CsRbIn2O2 (Cm)

The starting structure is a calculated one from the Open Quantum Materials Database.

The DFT code relaxed the cell in r2SCAN, with the DFT code's soft PAW datasets, plane waves to 500 eV, Gaussian smearing of 0.02 eV. A copy was also relaxed with the hybrid HSE06, PBEsol and the machine-learned potential MACE-MPA-0.

Computing times, on virtual CPUs of a shared Intel Xeon server
Method | k-points | One run
r2SCAN | 7×4×7 | 2.6 min on 1 CPU
PBEsol | 7×4×7 | 2.3 min on 1 CPU
r2SCAN+D3(BJ) | 7×4×7 | 2.4 min on 1 CPU
DSH | 4×2×4 | 3.4 min on 1 CPU
HSE06 | 5×3×5 | 3.8 min on 1 CPU
MACE-MPA-0 | n/a | under 1 s on 1 CPU
One run is the wall time to compute the 6-atom cell from scratch, at fixed geometry with those k-points, plus any analysis of its bands, orbitals and charges, which differs between methods. One run of DSH leaves out the run for its permittivity. Semilocal runs correct the energies, forces and stresses of HSE06 for a coarse k-mesh, and a single run's time leaves them out.

The HSE06 k-mesh is coarse, which can put its gap about 0.05 eV off.

The crystal is monoclinic (Cm). Its primitive cell in extended XYZ format, in Å:
6
Lattice="0 3.5921 0 -1.8586 0 6.2956 7.0718 -1.796 0.0307" pbc="T T T"
O 0.419 1.796 5.341
O 1.096 0 2.996
Rb 3.207 1.796 2.063
In -0.322 1.796 3.27
In 1.807 0 5.086
Cs -1.851 0 6.279

Cs has 3 O at 3.04 to 3.20 Å; Rb has 3 O at 2.92 to 3.16 Å; In has 3 O at 2.20 to 2.30 Å.

Property | r2SCAN | HSE06 | PBEsol | MACE-MPA-0
Band gap (eV) | 1.08 | 1.30 | 0.74 | n/a
Formation energy (eV/atom) | −1.238 | −1.044 | −1.099 | −1.121
Volume per atom (Å³) | 26.69 | 27.05 | 25.67 | 28.77
Mean static permittivity | 10.2 | n/a | 11.4 | n/a
Bulk modulus (GPa) | n/a | 21 | 24 | 20
Harmonic-mean electron mass (m_e) | 0.464 | 0.462 | 0.411 | n/a
Harmonic-mean hole mass (m_e) | 1.09 | 0.99 | 1.04 | n/a
Long-wavelength refractive index | 2.25 | n/a | 2.42 | n/a
Shear modulus (GPa) | n/a | 13 | 14 | 11

In r2SCAN the gap is indirect; the valence edge is mainly In s and O p. The hybrid DSH in a DFT program disagrees on the band gap, giving 1.78 eV.

At 0 K, r2SCAN finds no imaginary vibration at the zone centre.